Relaxed structures: SnSi6C7

A uniaxial stress strained SnSi6C7 along [1-100]. Positive strain is tensile. Indices refer to the conventional cell of the ordered crystal (R3m). The atoms and the rest of the lattice relaxed, so that the only stress is the imposed one.

SnSi6C7 (R3m), -3% uniaxial strain along [1-100], relaxed in PBEsol (VASP):
{"group": "Cm", "cell": {"a": 5.289, "b": 3.173, "c": 18.239, "beta": 95.68}, "sites": [["C", "2a", 0.0438, 0.5, 0.5985], ["C", "2a", 0.1568, 0, 0.4603], ["C", "2a", 0.1757, 0.5, 0.0448], ["C", "2a", 0.2502, 0, 0.7362], ["C", "2a", 0.27, 0.5, 0.322], ["C", "2a", 0.3828, 0, 0.183], ["C", "2a", 0.4695, 0.5, 0.9092], ["Si", "2a", 0.0008, 0, 0.0105], ["Si", "2a", 0.0758, 0.5, 0.7028], ["Si", "2a", 0.1952, 0, 0.5642], ["Si", "2a", 0.208, 0.5, 0.1487], ["Si", "2a", 0.3083, 0.5, 0.4259], ["Si", "2a", 0.4214, 0, 0.2873], ["Sn", "2a", 0.2917, 0, 0.8567]]}

SnSi6C7 (R3m), -1.5% uniaxial strain along [1-100], relaxed in PBEsol (VASP):
{"group": "Cm", "cell": {"a": 5.371, "b": 3.16, "c": 18.217, "beta": 95.7}, "sites": [["C", "2a", 0.0379, 0.5, 0.5985], ["C", "2a", 0.155, 0, 0.4602], ["C", "2a", 0.1788, 0.5, 0.0446], ["C", "2a", 0.2476, 0, 0.7362], ["C", "2a", 0.2721, 0.5, 0.3219], ["C", "2a", 0.3889, 0, 0.1829], ["C", "2a", 0.4696, 0.5, 0.9089], ["Si", "2a", 0.0023, 0, 0.0105], ["Si", "2a", 0.0714, 0.5, 0.703], ["Si", "2a", 0.1914, 0, 0.5643], ["Si", "2a", 0.2124, 0.5, 0.1487], ["Si", "2a", 0.3086, 0.5, 0.426], ["Si", "2a", 0.4256, 0, 0.2873], ["Sn", "2a", 0.2885, 0, 0.8569]]}

SnSi6C7 (R3m), +1.5% uniaxial strain along [1-100], relaxed in PBEsol (VASP):
{"group": "Cm", "cell": {"a": 5.535, "b": 3.138, "c": 18.17, "beta": 95.77}, "sites": [["C", "2a", 0.0284, 0.5, 0.5984], ["C", "2a", 0.152, 0, 0.4601], ["C", "2a", 0.1838, 0.5, 0.0443], ["C", "2a", 0.2434, 0, 0.7362], ["C", "2a", 0.2755, 0.5, 0.3217], ["C", "2a", 0.3988, 0, 0.1826], ["C", "2a", 0.4697, 0.5, 0.9085], ["Si", "2a", 0.0047, 0, 0.0105], ["Si", "2a", 0.0645, 0.5, 0.7033], ["Si", "2a", 0.1852, 0, 0.5646], ["Si", "2a", 0.2197, 0.5, 0.1488], ["Si", "2a", 0.3087, 0.5, 0.4262], ["Si", "2a", 0.4321, 0, 0.2875], ["Sn", "2a", 0.2833, 0, 0.8575]]}

SnSi6C7 (R3m), +3% uniaxial strain along [1-100], relaxed in PBEsol (VASP):
{"group": "Cm", "cell": {"a": 5.616, "b": 3.129, "c": 18.143, "beta": 95.82}, "sites": [["C", "2a", 0.0245, 0.5, 0.5983], ["C", "2a", 0.1507, 0, 0.46], ["C", "2a", 0.1859, 0.5, 0.0441], ["C", "2a", 0.2416, 0, 0.7362], ["C", "2a", 0.2769, 0.5, 0.3216], ["C", "2a", 0.4028, 0, 0.1824], ["C", "2a", 0.4701, 0.5, 0.9082], ["Si", "2a", 0.006, 0, 0.0105], ["Si", "2a", 0.0618, 0.5, 0.7035], ["Si", "2a", 0.1825, 0, 0.5647], ["Si", "2a", 0.2227, 0.5, 0.1488], ["Si", "2a", 0.3086, 0.5, 0.4263], ["Si", "2a", 0.4346, 0, 0.2875], ["Sn", "2a", 0.2814, 0, 0.8577]]}

SnSi6C7 (R3m), +3% uniaxial strain along [1-100], other dimensions held, relaxed in PBEsol (VASP):
{"group": "Cm", "cell": {"a": 5.616, "b": 3.148, "c": 18.2, "beta": 95.9}, "sites": [["C", "2a", 0.0262, 0.5, 0.5984], ["C", "2a", 0.1514, 0, 0.46], ["C", "2a", 0.1849, 0.5, 0.0441], ["C", "2a", 0.2425, 0, 0.7363], ["C", "2a", 0.2764, 0.5, 0.3216], ["C", "2a", 0.4011, 0, 0.1824], ["C", "2a", 0.4698, 0.5, 0.9082], ["Si", "2a", 0.0054, 0, 0.0104], ["Si", "2a", 0.0632, 0.5, 0.7035], ["Si", "2a", 0.1837, 0, 0.5647], ["Si", "2a", 0.2215, 0.5, 0.1488], ["Si", "2a", 0.3086, 0.5, 0.4263], ["Si", "2a", 0.4335, 0, 0.2875], ["Sn", "2a", 0.2818, 0, 0.8579]]}
